Monoclinic Cr2GaAs from first principles

The starting structure is that of CrSi (P2_13), with Si replaced by equal parts of Ga and As in one ordered arrangement.

PBEsol: plane-wave DFT (Quantum ESPRESSO), gave the structure
PET-OMat-S: machine-learned potential, relaxed for itself
r2SCAN: meta-GGA DFT (VASP), at the PBEsol geometry

Computing times, on virtual CPUs of a shared Intel Xeon server
Method | k-points | One run
PBEsol (Quantum ESPRESSO) | 8×8×8 | 6 min on 16 CPUs
r2SCAN (VASP) | 8×8×8 | not given
PET-OMat-S | n/a | under 1 s on 1 CPU
One run is the wall time to compute the 8-atom cell from scratch, at fixed geometry with those k-points, plus any analysis of its bands, orbitals and charges, which differs between methods.

The density of states is a broadened average over interpolated bands, and can be 20% or more from the value at the Fermi level itself. Bulk Cr2GaAs was computed with parallel spins. At its relaxed geometry under PBEsol, one antiparallel start ends about 25 meV per magnetic atom higher, and no other order was tried. The k-mesh alone can make changes of about 3% in the density of states, so its trend here is hardly resolved.

The crystal is monoclinic (P21). Its primitive cell in fractional coordinates:
a, b, c = 4.691, 4.7, 4.756 Å; α, β, γ = 90°, 92.12°, 90°
Cr 0.6041 0.6349 0.6551
Cr 0.3959 0.1349 0.3449
Cr 0.1167 0.364 0.8804
Cr 0.8833 0.864 0.1196
Ga 0.9111 0.3475 0.3596
Ga 0.0889 0.8475 0.6404
As 0.4031 0.6536 0.1717
As 0.5969 0.1536 0.8283

At 0 K, PET-OMat-S finds no imaginary vibration in a supercell of 64 atoms.

Property | Method and value
Formation energy (eV/atom) | PBEsol gives −0.039, PET-OMat-S gives −0.001
Spin moment per atom (μB) | PBEsol gives 0.27, r2SCAN gives 0.89
Volume per atom (Å³) | PBEsol gives 13.10, PET-OMat-S gives 14.38
Bulk modulus (GPa) | PET-OMat-S gives 100
Density of states at E_F (states/eV per atom) | PBEsol gives 0.93, r2SCAN gives 0.71

It has no band gap in PBEsol, and the states at the Fermi level are mainly Cr d. Local-orbital LDA in the program CP2K has no result, as it didn't converge within the allowed steps.